Tetragonal CrGeO4 from first principles

CrGeO4 was derived from MoGeO4 (I41md) by rearranging the Ge and Mo atoms into a pattern of space group P-421m, then replacing Mo by Cr.

We optimised the atoms and lattice with plane-wave r2SCAN in VASP, keeping the symmetry. For comparison we relaxed it with the machine-learned potential MACE-MPA-0.

Computing times, on virtual CPUs of a shared Intel Xeon server
Method | k-points | One run
r2SCAN (VASP) | 7×7×6 | not given
r2SCAN (GPAW) | 7×7×6 | 13 min on 8 CPUs
TPSS (VASP) | 7×7×6 | not given
TASK (VASP) | 7×7×6 | not given
HSE06 (VASP) | 4×4×3 | not given
MACE-MPA-0 | n/a | under 1 s on 1 CPU
PBEsol+DMFT (w2dynamics) | 8×8×6 | not given
One run is the wall time to compute the 12-atom cell from scratch, at fixed geometry with those k-points, plus any analysis of its bands, orbitals and charges, which differs between methods. DMFT's k-points and times are for primitive cells, which can have fewer atoms, and one run covers its bands and all the iterations of its loop.

r2SCAN often misses the gap of magnetic compounds like this one. The density of states is a broadened average over interpolated bands, and can be 20% or more from the value at the Fermi level itself. Bulk CrGeO4 was computed with parallel spins. At its relaxed geometry under PBEsol, the lower of two antiparallel starts ends within 15 meV per magnetic atom, so the true order is left open.

Tetragonal, P-421m (No. 113), with a = 4.402 Å, c = 5.836 Å
O 4e (0.696, 0.196, 0.128), 4e (0.197, 0.303, 0.376)
Ge 2c (1/2, 0, 0.379)
Cr 2c (0, 1/2, 0.123)

Formation energy (eV/atom): r2SCAN gives −1.982
Spin moment per atom (μB): r2SCAN gives 0.33
Volume per atom (Å³): r2SCAN gives 9.42, MACE-MPA-0 gives 9.90
Bulk modulus (GPa): MACE-MPA-0 gives 197
Density of states within 0.4 eV of E_F (states/eV per atom): r2SCAN gives 0.17

It has no band gap in r2SCAN, and the states at the Fermi level are mainly Cr d and O p. Dynamical mean-field theory (PBEsol+DMFT in w2dynamics; U = 5.7 eV and J = 0.7 eV on Cr d; a static U of 8 eV on O p) describes the paramagnet at 600 K. Such results depend on U and J, and some true Mott insulators stay metals. The paramagnet is a bad metal with frozen moments, and no quasiparticles at the Fermi level. It has unscreened d moments of up to 2.0 μB.

At 0 K, MACE-MPA-0 finds no imaginary vibration in a supercell of 48 atoms.